Relaxed structures: Mg2CdHgTe4

Biaxial strain was applied to Mg2CdHgTe4 in the (010) plane. Positive strain is tensile. Indices refer to the conventional cell of the ordered crystal (Cm). The atoms and the rest of the lattice relaxed, so that the only stress is the imposed one.

Mg2CdHgTe4 (Cm), -1% biaxial strain in the (010) plane, relaxed in PBE (VASP):
{"group": "Cm", "cell": {"a": 15.265, "b": 4.704, "c": 7.941, "beta": 100.16}, "sites": [["Cd", "2a", 0.2484, 0.5, 0.247], ["Hg", "2a", 0.0001, 0.5, 0.5009], ["Mg", "2a", 0.2501, 0, 0.7485], ["Mg", "2a", 0.4995, 0.5, 0.9961], ["Te", "2a", 0.1857, 0, 0.0579], ["Te", "2a", 0.1912, 0.5, 0.5696], ["Te", "2a", 0.4366, 0, 0.8209], ["Te", "2a", 0.4383, 0.5, 0.3091]]}

Mg2CdHgTe4 (Cm), +1% biaxial strain in the (010) plane, relaxed in PBE (VASP):
{"group": "Cm", "cell": {"a": 15.573, "b": 4.623, "c": 8.101, "beta": 100.16}, "sites": [["Cd", "2a", 0.2493, 0.5, 0.25], ["Hg", "2a", 0.0009, 0.5, 0.5032], ["Mg", "2a", 0.0005, 0, 0.9987], ["Mg", "2a", 0.251, 0, 0.7512], ["Te", "2a", 0.185, 0, 0.0559], ["Te", "2a", 0.19, 0.5, 0.5667], ["Te", "2a", 0.436, 0, 0.8175], ["Te", "2a", 0.4372, 0.5, 0.3068]]}

Mg2CdHgTe4 (Cm), +2% biaxial strain in the (010) plane, relaxed in PBE (VASP):
{"group": "Cm", "cell": {"a": 15.728, "b": 4.586, "c": 8.181, "beta": 100.16}, "sites": [["Cd", "2a", 0.2497, 0.5, 0.2512], ["Hg", "2a", 0.0013, 0.5, 0.5042], ["Mg", "2a", 0.0008, 0, 0.9998], ["Mg", "2a", 0.2513, 0, 0.7523], ["Te", "2a", 0.1848, 0, 0.055], ["Te", "2a", 0.1895, 0.5, 0.5655], ["Te", "2a", 0.4358, 0, 0.8161], ["Te", "2a", 0.4368, 0.5, 0.3059]]}

Mg2CdHgTe4 (Cm), +2% biaxial strain in the (010) plane, other dimensions held, relaxed in PBE (VASP):
{"group": "Cm", "cell": {"a": 15.728, "b": 4.662, "c": 8.181, "beta": 100.16}, "sites": [["Cd", "2a", 0.2493, 0.5, 0.2501], ["Hg", "2a", 0.0009, 0.5, 0.5028], ["Mg", "2a", 0.0005, 0, 0.9988], ["Mg", "2a", 0.251, 0, 0.7513], ["Te", "2a", 0.1851, 0, 0.0563], ["Te", "2a", 0.1899, 0.5, 0.5665], ["Te", "2a", 0.4361, 0, 0.8172], ["Te", "2a", 0.4371, 0.5, 0.307]]}
